Relaxed structures: Pt

The outermost plane of Pt on both faces of a (111) film of Pt was replaced by Cu, Ru or Au. The film has 6 atoms in its cell. They relaxed, at the in-plane lattice that an earlier step gave it.

A (111) film of Pt, about 14 Å thick, relaxed in PBEsol (VASP):
6
Lattice="2.7667 0 0 -1.3833 2.396 0 0 0 24.3015" pbc="T T F"
Pt 0 1.597 6.499
Pt 1.383 0.799 8.776
Pt 0 0 11.026
Pt 0 1.597 13.275
Pt 1.383 0.799 15.526
Pt 0 0 17.803

A (111) film of Pt, about 14 Å thick, with Cu for the outermost Pt, relaxed in PBEsol (VASP):
6
Lattice="2.7667 0 0 -1.3833 2.396 0 0 0 24.3004" pbc="T T F"
Cu 0 1.597 6.676
Pt 1.383 0.799 8.71
Pt 0 0 11.011
Pt 0 1.597 13.289
Pt 1.383 0.799 15.59
Cu 0 0 17.624

A (111) film of Pt, about 14 Å thick, with Ru for the outermost Pt, relaxed in PBEsol (VASP):
6
Lattice="2.7667 0 0 -1.3833 2.396 0 0 0 24.3004" pbc="T T F"
Ru 0 1.597 6.623
Pt 1.383 0.799 8.721
Pt 0 0 11.006
Pt 0 1.597 13.294
Pt 1.383 0.799 15.58
Ru 0 0 17.677

A (111) film of Pt, about 14 Å thick, with Au for the outermost Pt, relaxed in PBEsol (VASP):
6
Lattice="2.7667 0 0 -1.3833 2.396 0 0 0 24.3004" pbc="T T F"
Au 0 1.597 6.344
Pt 1.383 0.799 8.742
Pt 0 0 11.021
Pt 0 1.597 13.279
Pt 1.383 0.799 15.558
Au 0 0 17.956
